Relaxed structures: SnPtS3Se

In SnPtS3Se, one Pt atom in 6 was replaced by Al, In or Bi. All runs used one cell of 36 atoms, in which the atoms and the lattice relaxed.

SnPtS3Se (Cm), relaxed in r2SCAN+D3(BJ):
{"group": "Cm", "cell": {"a": 13.154, "b": 3.634, "c": 6.288, "beta": 117.75}, "sites": [["Pt", "2a", 0.0014, 0, 0.9994], ["S", "2a", 0.1114, 0.5, 0.2555], ["S", "2a", 0.122, 0, 0.8045], ["S", "2a", 0.3914, 0, 0.7466], ["Se", "2a", 0.3706, 0.5, 0.1881], ["Sn", "2a", 0.0032, 0.5, 0.5059]]}

SnPtS3Se (Cm), relaxed in rVV10:
{"group": "Cm", "cell": {"a": 13.01, "b": 3.714, "c": 6.442, "beta": 118.7}, "sites": [["Pt", "2a", 0.0016, 0, 0.9996], ["S", "2a", 0.1156, 0.5, 0.2586], ["S", "2a", 0.1264, 0, 0.8089], ["S", "2a", 0.3876, 0, 0.7441], ["Se", "2a", 0.3655, 0.5, 0.1826], ["Sn", "2a", 0.0032, 0.5, 0.5062]]}

SnPtS3Se (Cm), relaxed in HSE06+D3(BJ):
{"group": "Cm", "cell": {"a": 12.628, "b": 3.599, "c": 6.231, "beta": 118.61}, "sites": [["Pt", "2a", 0.0017, 0, 0.9997], ["S", "2a", 0.1163, 0.5, 0.2606], ["S", "2a", 0.1266, 0, 0.8076], ["S", "2a", 0.3866, 0, 0.7425], ["Se", "2a", 0.3656, 0.5, 0.1837], ["Sn", "2a", 0.0033, 0.5, 0.506]]}

Al substituting for Pt in SnPtS3Se (Cm), 1 in 6, relaxed in r2SCAN+D3(BJ):
36
Lattice="3.8449 -5.3775 5.5959 -3.8449 -5.3775 -5.5959 9.396 -5.3775 -5.6901" pbc="T T T"
Sn 4.157 -8.985 -8.55
S 2.048 -8.956 -7.062
Se 5.015 -10.755 -6.71
Se 5.017 -7.182 -6.707
Pt 9.384 -12.559 -5.686
Pt 9.384 -8.951 -5.686
Al 9.355 -5.378 -5.679
Pt 2.769 -7.172 -5.634
S 7.254 -12.545 -4.556
S 7.254 -8.965 -4.556
S 0.622 -7.181 -4.527
S 7.163 -5.378 -4.524
S 10.156 -14.321 -4.252
S 10.14 -10.755 -4.282
S 10.156 -7.189 -4.252
S 3.482 -8.959 -4.219
S 3.493 -5.378 -4.214
Sn 8.002 -7.148 -2.954
Sn 8.002 -10.755 -2.904
Sn 1.319 -5.378 -2.888
Sn 1.307 -8.989 -2.839
S 5.893 -10.755 -1.473
S 5.892 -7.176 -1.466
S -0.8 -8.936 -1.446
S -0.761 -5.378 -1.413
S -0.8 -1.82 -1.446
Se 2.308 -10.755 -1.13
Se 8.862 -8.95 -1.111
Se 2.224 -7.176 -1.09
Se 2.224 -3.579 -1.09
Pt 6.614 -8.961 -0.038
Pt 6.609 -5.378 -0.039
S 4.466 -8.951 1.069
S 4.458 -5.378 1.063
S 7.326 -7.174 1.377
Sn 5.152 -7.144 2.757

Al substituting for Pt in SnPtS3Se (Cm), 1 in 6, relaxed in rVV10:
36
Lattice="3.5351 -5.5515 5.5209 -3.5351 -5.5515 -5.5209 9.2634 -5.5515 -6.0429" pbc="T T T"
Sn 4.326 -9.269 -8.731
S 2.134 -9.248 -7.23
Se 5.144 -11.103 -6.88
Se 5.151 -7.413 -6.876
Pt 9.245 -12.967 -6.039
Pt 9.245 -9.239 -6.039
Al 9.208 -5.551 -6.012
Pt 2.84 -7.404 -5.78
S 7.099 -12.954 -4.853
S 7.099 -9.252 -4.853
S 7.025 -5.551 -4.822
S 10.032 -14.786 -4.6
S 10.015 -11.103 -4.625
S 0.657 -7.416 -4.645
S 10.032 -7.42 -4.6
S 3.559 -9.248 -4.351
S 3.556 -5.551 -4.345
Sn 7.859 -11.103 -3.167
Sn 7.861 -7.385 -3.21
Sn 1.349 -5.551 -2.964
Sn 1.359 -9.276 -2.904
S 5.678 -11.103 -1.717
S 5.669 -7.406 -1.709
S -0.801 -9.233 -1.451
S -0.801 -1.87 -1.451
Se 8.686 -9.242 -1.355
S -0.778 -5.551 -1.43
Se 2.328 -11.103 -1.171
Se 2.252 -7.398 -1.151
Se 2.252 -3.705 -1.151
Pt 6.375 -9.251 -0.259
Pt 6.374 -5.551 -0.258
S 4.192 -9.239 0.876
S 4.194 -5.551 0.889
S 7.094 -7.407 1.17
Sn 4.894 -7.378 2.617

Al substituting for Pt in SnPtS3Se (Cm), 1 in 6, relaxed in r2SCAN+rVV10:
36
Lattice="3.8669 -5.3795 5.6091 -3.8669 -5.3795 -5.6091 9.4206 -5.3795 -5.6834" pbc="T T T"
Sn 4.159 -8.987 -8.554
S 2.047 -8.959 -7.066
Se 5.018 -10.759 -6.712
Se 5.021 -7.185 -6.708
Pt 9.409 -12.563 -5.68
Pt 9.409 -8.955 -5.68
Al 9.379 -5.379 -5.672
Pt 2.77 -7.175 -5.637
S 7.276 -12.549 -4.55
S 7.276 -8.969 -4.55
S 0.62 -7.184 -4.532
S 7.183 -5.38 -4.516
S 10.167 -10.759 -4.274
S 10.183 -14.324 -4.244
S 3.484 -8.962 -4.221
S 10.183 -7.194 -4.244
S 3.496 -5.379 -4.216
Sn 8.026 -10.759 -2.895
Sn 8.026 -7.151 -2.945
Sn 1.319 -5.379 -2.89
Sn 1.307 -8.991 -2.842
S 5.915 -10.759 -1.464
S 5.914 -7.179 -1.457
S -0.802 -8.936 -1.447
S -0.763 -5.379 -1.413
S -0.802 -1.823 -1.447
Se 2.313 -10.759 -1.132
Se 8.888 -8.954 -1.099
Se 2.226 -7.178 -1.09
Se 2.226 -3.581 -1.09
Pt 6.637 -8.964 -0.028
Pt 6.633 -5.379 -0.029
S 4.487 -8.955 1.077
S 4.479 -5.379 1.071
S 7.351 -7.177 1.388
Sn 5.174 -7.147 2.767

In substituting for Pt in SnPtS3Se (Cm), 1 in 6, relaxed in r2SCAN+D3(BJ):
36
Lattice="3.7187 -5.4622 5.5465 -3.7187 -5.4622 -5.5465 9.3252 -5.4622 -5.8002" pbc="T T T"
Sn 4.209 -9.107 -8.555
S 2.085 -9.091 -7.079
Se 5.041 -10.924 -6.754
Se 5.035 -7.285 -6.741
Pt 9.309 -12.716 -5.795
Pt 9.309 -9.133 -5.795
In 9.3 -5.462 -5.795
Pt 2.781 -7.277 -5.669
S 7.191 -12.733 -4.637
S 7.191 -9.116 -4.637
S 0.644 -7.29 -4.562
S 6.996 -5.462 -4.489
S 10.062 -10.924 -4.385
S 10.096 -14.4 -4.292
S 3.491 -9.089 -4.276
S 10.096 -7.449 -4.292
S 3.486 -5.462 -4.256
Sn 7.935 -10.924 -2.982
Sn 7.928 -7.28 -3.009
Sn 1.342 -9.107 -2.868
Sn 1.324 -5.462 -2.912
S 5.81 -10.924 -1.553
S -0.799 -8.934 -1.517
S 5.804 -7.295 -1.533
S -0.799 -1.991 -1.517
S -0.762 -5.462 -1.423
Se 2.415 -10.924 -1.263
Se 8.754 -9.102 -1.194
Se 2.214 -7.266 -1.126
Se 2.214 -3.658 -1.126
Pt 6.5 -9.109 -0.123
Pt 6.502 -5.462 -0.121
S 4.363 -9.096 0.984
S 4.361 -5.462 1.008
S 7.21 -7.298 1.271
Sn 5.061 -7.279 2.679

In substituting for Pt in SnPtS3Se (Cm), 1 in 6, relaxed in rVV10:
36
Lattice="3.5051 -5.6212 5.5069 -3.5051 -5.6212 -5.5069 9.2907 -5.6212 -6.0948" pbc="T T T"
Sn 4.365 -9.368 -8.733
S 2.176 -9.355 -7.229
Se 5.182 -11.242 -6.907
Se 5.183 -7.502 -6.888
Pt 9.265 -13.086 -6.093
Pt 9.265 -9.399 -6.093
Pt 2.872 -7.489 -5.795
S 7.121 -13.1 -4.89
S 7.121 -9.385 -4.89
S 10.033 -11.242 -4.664
S 0.687 -7.501 -4.673
S 6.925 -5.621 -4.738
S 10.062 -14.818 -4.583
S 10.062 -7.667 -4.583
S 3.576 -9.355 -4.381
S 3.568 -5.621 -4.361
Sn 7.885 -11.242 -3.19
Sn 7.87 -7.496 -3.226
Sn 1.362 -5.621 -2.982
Sn 1.38 -9.369 -2.933
S 5.701 -11.242 -1.744
S 5.681 -7.508 -1.723
S -0.813 -9.188 -1.535
S -0.813 -2.055 -1.535
Se 8.688 -9.361 -1.382
S -0.777 -5.621 -1.45
Se 2.444 -11.242 -1.299
Se 2.249 -7.476 -1.162
Se 2.249 -3.766 -1.162
In 12.758 -11.242 -0.588
Pt 6.377 -9.374 -0.288
Pt 6.374 -5.621 -0.287
S 4.192 -9.363 0.834
S 4.19 -5.621 0.864
S 7.081 -7.509 1.126
Sn 4.886 -7.495 2.574

In substituting for Pt in SnPtS3Se (Cm), 1 in 6, relaxed in r2SCAN+rVV10:
36
Lattice="3.8671 -5.4249 5.6336 -3.8671 -5.4249 -5.6336 9.4434 -5.4249 -5.7211" pbc="T T T"
Sn 4.171 -9.047 -8.576
S 2.067 -9.026 -7.082
Se 5.034 -10.85 -6.748
Se 5.032 -7.235 -6.735
Pt 9.429 -12.629 -5.717
Pt 9.429 -9.07 -5.717
Pt 2.782 -7.227 -5.667
S 7.299 -12.645 -4.57
S 7.299 -9.055 -4.57
S 0.633 -7.239 -4.571
S 7.096 -5.425 -4.422
S 10.185 -10.85 -4.295
S 3.49 -9.028 -4.263
S 10.218 -14.305 -4.203
S 10.218 -7.395 -4.203
S 3.494 -5.425 -4.243
Sn 8.045 -10.85 -2.909
Sn 1.322 -9.048 -2.879
Sn 8.038 -7.228 -2.943
Sn 1.316 -5.425 -2.92
S 5.938 -10.85 -1.47
S -0.816 -8.868 -1.531
S -0.816 -1.982 -1.531
S 5.934 -7.248 -1.449
S -0.766 -5.425 -1.429
Se 2.421 -10.85 -1.256
Se 8.899 -9.039 -1.101
Se 2.22 -7.22 -1.106
Se 2.22 -3.63 -1.106
In 13.284 -10.85 -0.096
Pt 6.649 -9.047 -0.034
Pt 6.646 -5.425 -0.034
S 4.5 -9.036 1.063
S 4.491 -5.425 1.077
S 7.357 -7.247 1.37
Sn 5.189 -7.227 2.755

In substituting for Pt in SnPtS3Se (Cm), 1 in 6, relaxed in HSE06+D3(BJ):
36
Lattice="3.483 -5.4119 5.3783 -3.483 -5.4119 -5.3783 9.0752 -5.4119 -5.853" pbc="T T T"
Sn 4.208 -9.02 -8.463
S 2.094 -9.006 -7.013
Se 5.02 -10.824 -6.682
Se 5.025 -7.223 -6.662
Pt 9.053 -12.596 -5.85
Pt 9.053 -9.051 -5.85
Pt 2.78 -7.211 -5.609
S 6.96 -12.609 -4.691
S 6.96 -9.038 -4.691
S 6.766 -5.412 -4.555
S 0.65 -7.224 -4.523
S 9.834 -14.274 -4.366
S 9.809 -10.824 -4.45
S 9.834 -7.373 -4.366
S 3.474 -9.007 -4.223
S 3.465 -5.412 -4.202
Sn 7.691 -7.215 -3.084
Sn 7.709 -10.824 -3.048
Sn 1.31 -5.412 -2.891
Sn 1.329 -9.024 -2.842
S 5.598 -10.824 -1.659
S 5.577 -7.229 -1.635
S -0.799 -8.852 -1.508
S -0.799 -1.972 -1.508
S -0.759 -5.412 -1.419
Se 8.508 -9.012 -1.284
Se 2.378 -10.824 -1.242
Se 2.19 -7.199 -1.116
Se 2.19 -3.625 -1.116
In 12.524 -10.824 -0.48
Pt 6.263 -9.025 -0.231
Pt 6.26 -5.412 -0.231
S 4.133 -9.011 0.855
S 4.131 -5.412 0.879
S 6.957 -7.228 1.155
Sn 4.812 -7.211 2.536

Bi substituting for Pt in SnPtS3Se (Cm), 1 in 6, relaxed in r2SCAN+D3(BJ):
36
Lattice="3.7731 -5.4945 5.5353 -3.7731 -5.4945 -5.5353 9.4576 -5.4945 -5.7811" pbc="T T T"
Sn 4.243 -9.139 -8.491
S 2.113 -9.142 -7.049
Se 5.084 -10.989 -6.751
Se 5.083 -7.324 -6.726
Pt 9.435 -12.777 -5.778
Pt 9.435 -9.201 -5.778
Pt 2.825 -7.317 -5.651
S 7.309 -12.808 -4.62
S 7.309 -9.17 -4.62
S 0.683 -7.321 -4.549
S 10.179 -10.989 -4.364
S 7.061 -5.494 -4.439
S 3.541 -9.142 -4.27
S 10.238 -14.425 -4.228
S 10.238 -7.553 -4.228
S 3.536 -5.494 -4.246
Sn 8.035 -10.989 -2.953
Sn 8.016 -7.344 -2.956
Sn 1.388 -9.138 -2.885
Sn 1.376 -5.494 -2.894
S -0.827 -8.902 -1.585
S -0.827 -2.087 -1.585
S 5.902 -10.989 -1.541
S 5.886 -7.341 -1.514
S -0.752 -5.494 -1.425
Se 2.482 -10.989 -1.295
Se 8.856 -9.16 -1.191
Se 2.221 -7.314 -1.116
Se 2.221 -3.675 -1.116
Bi 13.214 -10.989 -0.264
Pt 6.598 -9.166 -0.116
Pt 6.596 -5.494 -0.115
S 4.456 -9.163 0.986
S 4.451 -5.494 1.016
S 7.314 -7.341 1.265
Sn 5.161 -7.346 2.65

Bi substituting for Pt in SnPtS3Se (Cm), 1 in 6, relaxed in rVV10:
36
Lattice="3.6072 -5.6224 5.5438 -3.6072 -5.6224 -5.5438 9.4301 -5.6224 -6.0546" pbc="T T T"
Sn 4.365 -9.352 -8.7
S 2.181 -9.354 -7.218
Se 5.205 -11.245 -6.905
Se 5.204 -7.495 -6.881
Pt 9.404 -13.071 -6.053
Pt 9.404 -9.418 -6.053
Pt 2.895 -7.488 -5.791
S 7.249 -13.104 -4.854
S 7.249 -9.385 -4.854
S 0.709 -7.492 -4.672
S 6.984 -5.622 -4.655
S 10.17 -11.245 -4.61
S 10.226 -14.761 -4.487
S 10.226 -7.729 -4.487
S 3.611 -9.355 -4.383
S 3.602 -5.622 -4.358
Sn 7.992 -11.245 -3.152
Sn 7.972 -7.515 -3.156
Sn 1.411 -9.349 -2.961
Sn 1.397 -5.622 -2.975
S 5.811 -11.245 -1.7
S 5.788 -7.513 -1.674
S -0.852 -9.093 -1.618
S -0.852 -2.152 -1.618
S -0.772 -5.622 -1.453
Se 2.524 -11.245 -1.335
Se 8.811 -9.372 -1.337
Se 2.257 -7.481 -1.15
Se 2.257 -3.764 -1.15
Bi 13.007 -11.245 -0.54
Pt 6.502 -9.379 -0.247
Pt 6.498 -5.622 -0.247
S 4.316 -9.375 0.872
S 4.309 -5.622 0.905
S 7.219 -7.512 1.161
Sn 5.018 -7.518 2.582

Bi substituting for Pt in SnPtS3Se (Cm), 1 in 6, relaxed in r2SCAN+rVV10:
36
Lattice="3.7941 -5.4957 5.5457 -3.7941 -5.4957 -5.5457 9.4814 -5.4957 -5.7722" pbc="T T T"
Sn 4.245 -9.141 -8.493
S 2.112 -9.144 -7.051
Se 5.088 -10.991 -6.751
Se 5.086 -7.325 -6.725
Pt 9.459 -12.779 -5.769
Pt 9.459 -9.204 -5.769
Pt 2.827 -7.319 -5.652
S 7.331 -12.81 -4.614
S 7.331 -9.173 -4.614
S 0.681 -7.323 -4.552
S 10.205 -10.991 -4.355
S 7.081 -5.496 -4.433
S 3.544 -9.144 -4.27
S 10.264 -14.427 -4.217
S 10.264 -7.556 -4.217
S 3.539 -5.496 -4.246
Sn 8.058 -10.991 -2.944
Sn 1.389 -9.14 -2.886
Sn 8.039 -7.346 -2.947
Sn 1.376 -5.496 -2.895
S -0.828 -8.905 -1.586
S -0.828 -2.087 -1.586
S 5.922 -10.991 -1.532
S 5.906 -7.343 -1.505
S -0.754 -5.496 -1.426
Se 2.488 -10.991 -1.294
Se 8.88 -9.162 -1.179
Se 2.223 -7.315 -1.114
Se 2.223 -3.676 -1.114
Bi 13.26 -10.991 -0.245
Pt 6.621 -9.168 -0.106
Pt 6.619 -5.496 -0.106
S 4.475 -9.164 0.994
S 4.472 -5.496 1.023
S 7.338 -7.343 1.275
Sn 5.183 -7.347 2.66

Bi substituting for Pt in SnPtS3Se (Cm), 1 in 6, relaxed in HSE06+D3(BJ):
36
Lattice="3.5472 -5.436 5.3826 -3.5472 -5.436 -5.3826 9.1841 -5.436 -5.8211" pbc="T T T"
Sn 4.219 -9.044 -8.402
S 2.098 -9.046 -6.989
Se 5.042 -10.872 -6.674
Se 5.044 -7.248 -6.649
Pt 9.16 -12.643 -5.819
Pt 9.16 -9.101 -5.819
Pt 2.8 -7.24 -5.596
S 7.063 -12.671 -4.658
S 7.063 -9.073 -4.658
S 0.672 -7.244 -4.508
S 6.82 -5.436 -4.488
S 9.911 -10.872 -4.418
S 9.97 -14.286 -4.288
S 9.97 -7.458 -4.288
S 3.509 -9.046 -4.221
S 3.5 -5.436 -4.197
Sn 7.789 -10.872 -3.015
Sn 7.766 -7.264 -3.02
Sn 1.366 -9.042 -2.861
Sn 1.353 -5.436 -2.871
S 5.669 -10.872 -1.634
S -0.833 -8.819 -1.571
S 5.645 -7.262 -1.606
S -0.833 -2.053 -1.571
S -0.752 -5.436 -1.415
Se 2.449 -10.872 -1.284
Se 8.591 -9.06 -1.267
Se 2.193 -7.237 -1.114
Se 2.193 -3.635 -1.114
Bi 12.714 -10.872 -0.46
Pt 6.347 -9.069 -0.214
Pt 6.344 -5.436 -0.213
S 4.22 -9.064 0.875
S 4.216 -5.436 0.905
S 7.056 -7.262 1.161
Sn 4.913 -7.266 2.522
